Relaxed structures: PbCdSTe

One point defect at a time was put into PbCdSTe: S vacancy (next to 2 Cd and 4 Pb); Cd vacancy; Cd-on-Te antisite (next to 2 Cd and 4 Pb). The perfect cell has 32 atoms. Its lattice was held, and the atoms relaxed.

PbCdSTe (Pmm2), relaxed in r2SCAN+rVV10:
{"group": "Pmm2", "cell": {"a": 4.153, "b": 7.168, "c": 7.322}, "sites": [["Cd", "2h", 0.5, 0.2205, 0.0029], ["Pb", "2g", 0, 0.235, 0.4925], ["S", "1a", 0, 0, 0.8616], ["S", "1c", 0.5, 0, 0.3015], ["Te", "1b", 0, 0.5, 0.154], ["Te", "1d", 0.5, 0.5, 0.6921]]}

PbCdSTe (Pmm2), relaxed in rVV10:
{"group": "Pmm2", "cell": {"a": 4.221, "b": 7.324, "c": 7.407}, "sites": [["Cd", "2h", 0.5, 0.2197, 0.0036], ["Pb", "2g", 0, 0.2358, 0.4932], ["S", "1a", 0, 0, 0.858], ["S", "1c", 0.5, 0, 0.3047], ["Te", "1b", 0, 0.5, 0.1508], ["Te", "1d", 0.5, 0.5, 0.6929]]}

A neutral S vacancy (next to 2 Cd and 4 Pb) in PbCdSTe (Pmm2), 32-atom cell, relaxed in r2SCAN+rVV10:
{"group": "Fmm2", "cell": {"a": 14.335, "b": 16.613, "c": 14.644}, "sites": [["Cd", "8d", 0.1104, 0, 0.7677], ["Cd", "8d", 0.1161, 0, 0.2577], ["Cd", "16e", 0.1111, 0.2491, 0.7722], ["Pb", "16e", 0.1138, 0.1265, 0.5159], ["Pb", "16e", 0.1188, 0.123, 0.0119], ["S", "4a", 0, 0, 0.9133], ["S", "8c", 0, 0.1185, 0.207], ["S", "8c", 0, 0.1313, 0.6966], ["S", "8c", 0, 0.2435, 0.9233], ["Te", "8b", 0.25, 0.25, 0.1115], ["Te", "8d", 0.2401, 0, 0.6117], ["Te", "16e", 0.246, 0.1244, 0.3454]]}

A neutral S vacancy (next to 2 Cd and 4 Pb) in PbCdSTe (Pmm2), 32-atom cell, relaxed in rVV10:
{"group": "Fmm2", "cell": {"a": 14.647, "b": 16.883, "c": 14.814}, "sites": [["Cd", "8d", 0.1106, 0, 0.2348], ["Cd", "8d", 0.115, 0, 0.7195], ["Cd", "16e", 0.1109, 0.2481, 0.2378], ["Pb", "16e", 0.1137, 0.1284, 0.9809], ["Pb", "16e", 0.1197, 0.1223, 0.4778], ["S", "4a", 0, 0, 0.3806], ["S", "8c", 0, 0.1184, 0.6633], ["S", "8c", 0, 0.1331, 0.1633], ["S", "8c", 0, 0.2414, 0.3911], ["Te", "8b", 0.25, 0.25, 0.076], ["Te", "8d", 0.2362, 0, 0.0767], ["Te", "16e", 0.2408, 0.1244, 0.8083]]}

A neutral Cd vacancy in PbCdSTe (Pmm2), 32-atom cell, relaxed in r2SCAN+rVV10 (doubtful: a reported test of magnetic order or of stability may not show what is said of it):
31
Lattice="-7.3218 0 7.1677 7.3217 0 7.1678 -0.0001 8.3066 7.1677" pbc="T T T"
Cd 0.479 2.077 3.259
Pb -3.691 0.036 3.942
S 2.065 2.077 5.303
S -1.251 4.307 5.747
Cd -0.242 2.077 6.503
Cd -0.115 6.324 7.217
Pb 3.559 0.093 7.252
Pb 3.559 4.061 7.252
Pb -3.718 4.183 7.338
Te 1.153 0.666 9.117
Te 1.153 3.487 9.117
Te -2.284 6.292 9.123
Te -2.323 2.077 9.281
Te 1.205 7.868 9.316
Te 5.153 2.077 9.475
Pb 3.631 4.118 11.11
Pb -3.572 4.204 11.095
Pb 3.75 8.256 11.095
Cd 0.009 6.373 11.336
Cd 0.046 2.077 12.351
S -0.98 4.346 12.601
S 2.509 2.077 12.773
S -1.251 8.153 12.914
S -5.155 6.092 13.091
S 2.166 6.368 13.091
Cd -0.115 6.136 14.385
Pb -3.718 8.277 14.505
Te -2.284 6.168 16.291
Te 1.205 4.592 16.484
Cd 0.009 6.087 18.504
S -0.98 8.114 19.768

A neutral Cd vacancy in PbCdSTe (Pmm2), 32-atom cell, relaxed in rVV10 (doubtful: a reported test of magnetic order or of stability may not show what is said of it):
31
Lattice="-7.4072 0 7.3237 7.4071 0 7.3238 -0.0001 8.4413 7.3237" pbc="T T T"
Cd 0.503 2.11 3.266
Pb -3.762 0.037 4.016
S 2.119 2.11 5.397
S -1.269 4.388 5.875
Cd -0.239 2.11 6.547
Pb 3.601 0.081 7.429
Pb 3.601 4.14 7.429
Cd -0.089 6.391 7.372
Pb -3.744 4.229 7.511
Te 1.139 0.664 9.324
Te 1.139 3.557 9.324
Te -2.302 6.39 9.326
Te -2.319 2.11 9.498
Te 1.211 7.966 9.524
Te 5.206 2.11 9.637
Pb 3.645 4.184 11.34
Pb -3.615 4.271 11.339
Pb 3.792 8.391 11.339
Cd 0.011 6.421 11.577
Cd 0.026 2.11 12.726
S -1.032 4.41 12.925
S 2.532 2.11 13.061
S -1.269 8.274 13.198
S -5.186 6.236 13.336
S 2.221 6.426 13.336
Cd -0.089 6.272 14.696
Pb -3.744 8.433 14.835
Te -2.303 6.272 16.65
Te 1.211 4.697 16.848
Cd 0.011 6.242 18.901
S -1.032 8.252 20.249

A neutral Cd-on-Te antisite (next to 2 Cd and 4 Pb) in PbCdSTe (Pmm2), 32-atom cell, relaxed in r2SCAN+rVV10:
{"group": "Fmm2", "cell": {"a": 14.335, "b": 16.613, "c": 14.644}, "sites": [["Cd", "4a", 0, 0, 0.4034], ["Cd", "8d", 0.1242, 0, 0.0281], ["Cd", "8d", 0.1678, 0, 0.4963], ["Cd", "16e", 0.1398, 0.2419, 0.5212], ["Pb", "16e", 0.1305, 0.1254, 0.7602], ["Pb", "16e", 0.1344, 0.1201, 0.2707], ["S", "8b", 0.25, 0.25, 0.1789], ["S", "8d", 0.2481, 0, 0.661], ["S", "16e", 0.2332, 0.1339, 0.9456], ["Te", "4a", 0, 0, 0.8644], ["Te", "8c", 0, 0.1224, 0.579], ["Te", "8c", 0, 0.1292, 0.1033], ["Te", "8c", 0, 0.2479, 0.3572]]}

A neutral Cd-on-Te antisite (next to 2 Cd and 4 Pb) in PbCdSTe (Pmm2), 32-atom cell, relaxed in rVV10:
{"group": "Fmm2", "cell": {"a": 14.647, "b": 16.883, "c": 14.814}, "sites": [["Cd", "4a", 0, 0, 0.3611], ["Cd", "8d", 0.1279, 0, 0.9907], ["Cd", "8d", 0.1619, 0, 0.4673], ["Cd", "16e", 0.1399, 0.2432, 0.4851], ["Pb", "16e", 0.1301, 0.1251, 0.7264], ["Pb", "16e", 0.1347, 0.122, 0.2328], ["S", "8b", 0.25, 0.25, 0.1446], ["S", "8d", 0.2486, 0, 0.6296], ["S", "16e", 0.2341, 0.1326, 0.91], ["Te", "4a", 0, 0, 0.8285], ["Te", "8c", 0, 0.1238, 0.5437], ["Te", "8c", 0, 0.1279, 0.0654], ["Te", "8c", 0, 0.2481, 0.3223]]}
